Relaxed structures: Ti5TaAl2C4

One point defect at a time was put into Ti5TaAl2C4: C vacancy (next to 6 Ti); Ta vacancy. The perfect cell has 48 atoms. Its lattice was held, and the atoms relaxed.

Ti5TaAl2C4 (P-3m1), relaxed in PBEsol:
{"group": "P-3m1", "cell": {"a": 3.07, "c": 18.508}, "sites": [["Al", "2c", 0, 0, 0.2486], ["C", "2d", "1/3", "2/3", 0.069], ["C", "2d", "1/3", "2/3", 0.4278], ["Ta", "1b", 0, 0, 0.5], ["Ti", "1a", 0, 0, 0], ["Ti", "2d", "1/3", "2/3", 0.6301], ["Ti", "2d", "1/3", "2/3", 0.8737]]}

Ti5TaAl2C4 (P-3m1), relaxed in r2SCAN+SOC:
{"group": "P-3m1", "cell": {"a": 3.086, "c": 18.641}, "sites": [["Al", "2c", 0, 0, 0.2488], ["C", "2d", "1/3", "2/3", 0.0693], ["C", "2d", "1/3", "2/3", 0.428], ["Ta", "1b", 0, 0, 0.5], ["Ti", "1a", 0, 0, 0], ["Ti", "2d", "1/3", "2/3", 0.6301], ["Ti", "2d", "1/3", "2/3", 0.8734]]}

A neutral C vacancy (next to 6 Ti) in Ti5TaAl2C4 (P-3m1), 48-atom cell, relaxed in r2SCAN:
{"group": "P3m1", "cell": {"a": 6.172, "c": 18.642}, "sites": [["Al", "1c", "2/3", "1/3", 0.2492], ["Al", "1c", "2/3", "1/3", 0.7503], ["Al", "3d", 0.1655, 0.3311, 0.2489], ["Al", "3d", 0.1662, 0.3324, 0.7515], ["C", "1a", 0, 0, 0.5719], ["C", "1b", "1/3", "2/3", 0.069], ["C", "1b", "1/3", "2/3", 0.4281], ["C", "3d", 0.0012, 0.5006, 0.9308], ["C", "3d", 0.3319, 0.1659, 0.0685], ["C", "3d", 0.3334, 0.1667, 0.4281], ["C", "3d", 0.5001, 0.0001, 0.572], ["Ta", "1c", "2/3", "1/3", 0.5], ["Ta", "3d", 0.1667, 0.3333, 0.5001], ["Ti", "1a", 0, 0, 0.1259], ["Ti", "1a", 0, 0, 0.3701], ["Ti", "1b", "1/3", "2/3", 0.6299], ["Ti", "1b", "1/3", "2/3", 0.8731], ["Ti", "1c", "2/3", "1/3", 0.9999], ["Ti", "3d", 0.0001, 0.5001, 0.3699], ["Ti", "3d", 0.1725, 0.345, 0.0018], ["Ti", "3d", 0.333, 0.1665, 0.6303], ["Ti", "3d", 0.3453, 0.1726, 0.8711], ["Ti", "3d", 0.5014, 0.0029, 0.1274]]}

A neutral C vacancy (next to 6 Ti) in Ti5TaAl2C4 (P-3m1), 48-atom cell, relaxed in PBEsol:
{"group": "P3m1", "cell": {"a": 6.14, "c": 18.508}, "sites": [["Al", "1a", 0, 0, 0.2491], ["Al", "1a", 0, 0, 0.7507], ["Al", "3d", 0.0012, 0.5006, 0.7516], ["Al", "3d", 0.0019, 0.501, 0.2487], ["C", "1b", "1/3", "2/3", 0.5722], ["C", "1c", "2/3", "1/3", 0.0688], ["C", "1c", "2/3", "1/3", 0.428], ["C", "3d", 0.1666, 0.3333, 0.428], ["C", "3d", 0.1674, 0.3348, 0.0682], ["C", "3d", 0.3332, 0.1666, 0.5723], ["C", "3d", 0.3344, 0.1672, 0.931], ["Ta", "1a", 0, 0, 0.5001], ["Ta", "3d", 0.5, 0, 0.5001], ["Ti", "1a", 0, 0, 0.9999], ["Ti", "1b", "1/3", "2/3", 0.1257], ["Ti", "1b", "1/3", "2/3", 0.3701], ["Ti", "1c", "2/3", "1/3", 0.63], ["Ti", "1c", "2/3", "1/3", 0.8731], ["Ti", "3d", 0.1613, 0.3226, 0.8716], ["Ti", "3d", 0.1668, 0.3336, 0.6303], ["Ti", "3d", 0.3306, 0.1653, 0.127], ["Ti", "3d", 0.3334, 0.1667, 0.37], ["Ti", "3d", 0.5056, 0.0112, 0.0017]]}

A neutral C vacancy (next to 6 Ti) in Ti5TaAl2C4 (P-3m1), 48-atom cell, relaxed in r2SCAN+SOC:
{"group": "P3m1", "cell": {"a": 6.172, "c": 18.641}, "sites": [["Al", "1c", "2/3", "1/3", 0.2493], ["Al", "1c", "2/3", "1/3", 0.7503], ["Al", "3d", 0.1655, 0.3311, 0.2489], ["Al", "3d", 0.1662, 0.3323, 0.7514], ["C", "1a", 0, 0, 0.5719], ["C", "1b", "1/3", "2/3", 0.069], ["C", "1b", "1/3", "2/3", 0.4281], ["C", "3d", 0.0012, 0.5006, 0.9308], ["C", "3d", 0.3319, 0.1659, 0.0685], ["C", "3d", 0.3334, 0.1667, 0.4282], ["C", "3d", 0.5001, 0.0001, 0.572], ["Ta", "1c", "2/3", "1/3", 0.5], ["Ta", "3d", 0.1667, 0.3333, 0.5001], ["Ti", "1a", 0, 0, 0.1259], ["Ti", "1a", 0, 0, 0.3701], ["Ti", "1b", "1/3", "2/3", 0.6299], ["Ti", "1b", "1/3", "2/3", 0.8731], ["Ti", "1c", "2/3", "1/3", 0.9999], ["Ti", "3d", 0.0001, 0.5001, 0.3699], ["Ti", "3d", 0.1725, 0.3449, 0.0018], ["Ti", "3d", 0.333, 0.1665, 0.6303], ["Ti", "3d", 0.3453, 0.1727, 0.8711], ["Ti", "3d", 0.5014, 0.0029, 0.1274]]}

A neutral Ta vacancy in Ti5TaAl2C4 (P-3m1), 48-atom cell, relaxed in r2SCAN:
{"group": "P-3m1", "cell": {"a": 6.172, "c": 18.642}, "sites": [["Al", "2c", 0, 0, 0.2497], ["Al", "6i", 0.0062, 0.5031, 0.7513], ["C", "2d", "1/3", "2/3", 0.5706], ["C", "2d", "1/3", "2/3", 0.931], ["C", "6i", 0.1668, 0.3336, 0.0693], ["C", "6i", 0.1724, 0.3447, 0.4264], ["Ta", "3f", 0, 0.5, 0.5], ["Ti", "1a", 0, 0, 0], ["Ti", "2d", "1/3", "2/3", 0.127], ["Ti", "2d", "1/3", "2/3", 0.3677], ["Ti", "3e", 0, 0.5, 0], ["Ti", "6i", 0.1628, 0.3256, 0.6261], ["Ti", "6i", 0.1668, 0.3336, 0.8735]]}

A neutral Ta vacancy in Ti5TaAl2C4 (P-3m1), 48-atom cell, relaxed in PBEsol:
{"group": "P-3m1", "cell": {"a": 6.14, "c": 18.508}, "sites": [["Al", "2c", 0, 0, 0.2496], ["Al", "6i", 0.0049, 0.5025, 0.7514], ["C", "2d", "1/3", "2/3", 0.5708], ["C", "2d", "1/3", "2/3", 0.9312], ["C", "6i", 0.1668, 0.3336, 0.069], ["C", "6i", 0.1716, 0.3433, 0.4266], ["Ta", "3f", 0, 0.5, 0.5], ["Ti", "1a", 0, 0, 0], ["Ti", "2d", "1/3", "2/3", 0.1266], ["Ti", "2d", "1/3", "2/3", 0.3681], ["Ti", "3e", 0, 0.5, 0], ["Ti", "6i", 0.1629, 0.3257, 0.6263], ["Ti", "6i", 0.1668, 0.3335, 0.8738]]}

A neutral Ta vacancy in Ti5TaAl2C4 (P-3m1), 48-atom cell, relaxed in r2SCAN+SOC:
{"group": "P-3m1", "cell": {"a": 6.172, "c": 18.641}, "sites": [["Al", "2c", 0, 0, 0.2498], ["Al", "6i", 0.0063, 0.5031, 0.7513], ["C", "2d", "1/3", "2/3", 0.5705], ["C", "2d", "1/3", "2/3", 0.931], ["C", "6i", 0.1668, 0.3336, 0.0693], ["C", "6i", 0.1724, 0.3448, 0.4265], ["Ta", "3f", 0, 0.5, 0.5], ["Ti", "1a", 0, 0, 0], ["Ti", "2d", "1/3", "2/3", 0.127], ["Ti", "2d", "1/3", "2/3", 0.3678], ["Ti", "3e", 0, 0.5, 0], ["Ti", "6i", 0.1628, 0.3255, 0.626], ["Ti", "6i", 0.1668, 0.3336, 0.8735]]}
